Relaxed structures: BaAu2HfSe4

In BaAu2HfSe4, every Se atom was replaced by S or Te. Each began in the structure of BaAu2HfSe4, and the atoms and the lattice relaxed within its symmetry.

BaAu2HfSe4 (I222), relaxed in HSE06 (VASP):
{"group": "I222", "cell": {"a": 6.47, "b": 8.508, "c": 8.573}, "sites": [["Au", "4i", 0, 0, 0.3336], ["Ba", "2b", 0, 0.5, 0.5], ["Hf", "2d", 0, 0.5, 0], ["Se", "8k", 0.2031, 0.3214, 0.8207]]}

BaAu2HfSe4 (I222), relaxed in PBEsol (GPAW):
{"group": "I222", "cell": {"a": 6.341, "b": 8.128, "c": 8.556}, "sites": [["Au", "4i", 0, 0, 0.3375], ["Ba", "2b", 0, 0.5, 0.5], ["Hf", "2d", 0, 0.5, 0], ["Se", "8k", 0.1997, 0.3076, 0.8196]]}

BaAu2HfS4 (I222), relaxed in PBEsol (GPAW) (doubtful: two programs disagree under PBEsol):
{"group": "I222", "cell": {"a": 6.123, "b": 7.809, "c": 8.312}, "sites": [["Au", "4i", 0, 0, 0.3318], ["Ba", "2b", 0, 0.5, 0.5], ["Hf", "2d", 0, 0.5, 0], ["S", "8k", 0.1998, 0.3134, 0.8213]]}

BaAu2HfS4 (I222), relaxed in r2SCAN (VASP) (doubtful: two programs disagree under PBEsol):
{"group": "I222", "cell": {"a": 6.207, "b": 8.083, "c": 8.352}, "sites": [["Au", "4i", 0, 0, 0.3302], ["Ba", "2b", 0, 0.5, 0.5], ["Hf", "2d", 0, 0.5, 0], ["S", "8k", 0.203, 0.3235, 0.8228]]}

BaAu2HfTe4 (I222), unstable to distortion according to a learned potential, relaxed in PBEsol (GPAW):
{"group": "I222", "cell": {"a": 6.825, "b": 8.527, "c": 8.96}, "sites": [["Au", "4i", 0, 0, 0.3453], ["Ba", "2b", 0, 0.5, 0.5], ["Hf", "2d", 0, 0.5, 0], ["Te", "8k", 0.2064, 0.3021, 0.8169]]}

BaAu2HfTe4 (I222), unstable to distortion according to a learned potential, relaxed in r2SCAN (VASP):
{"group": "I222", "cell": {"a": 6.992, "b": 8.837, "c": 9.098}, "sites": [["Au", "4i", 0, 0, 0.3456], ["Ba", "2b", 0, 0.5, 0.5], ["Hf", "2d", 0, 0.5, 0], ["Te", "8k", 0.2101, 0.3131, 0.8203]]}

BaAu2HfS4 (I222), held on the lattice of BaAu2HfSe4, relaxed in HSE06 (VASP):
{"group": "I222", "cell": {"a": 6.472, "b": 8.499, "c": 8.576}, "sites": [["Au", "4i", 0, 0, 0.3308], ["Ba", "2b", 0, 0.5, 0.5], ["Hf", "2d", 0, 0.5, 0], ["S", "8k", 0.2041, 0.3423, 0.8227]]}

BaAu2HfS4 (I222), held on the lattice of BaAu2HfSe4, relaxed in PBEsol (GPAW):
{"group": "I222", "cell": {"a": 6.343, "b": 8.124, "c": 8.558}, "sites": [["Au", "4i", 0, 0, 0.3349], ["Ba", "2b", 0, 0.5, 0.5], ["Hf", "2d", 0, 0.5, 0], ["S", "8k", 0.2026, 0.328, 0.8231]]}

BaAu2HfS4 (I222), held on the lattice of BaAu2HfSe4, relaxed in r2SCAN (VASP):
{"group": "I222", "cell": {"a": 6.46, "b": 8.389, "c": 8.618}, "sites": [["Au", "4i", 0, 0, 0.3335], ["Ba", "2b", 0, 0.5, 0.5], ["Hf", "2d", 0, 0.5, 0], ["S", "8k", 0.2051, 0.338, 0.8246]]}
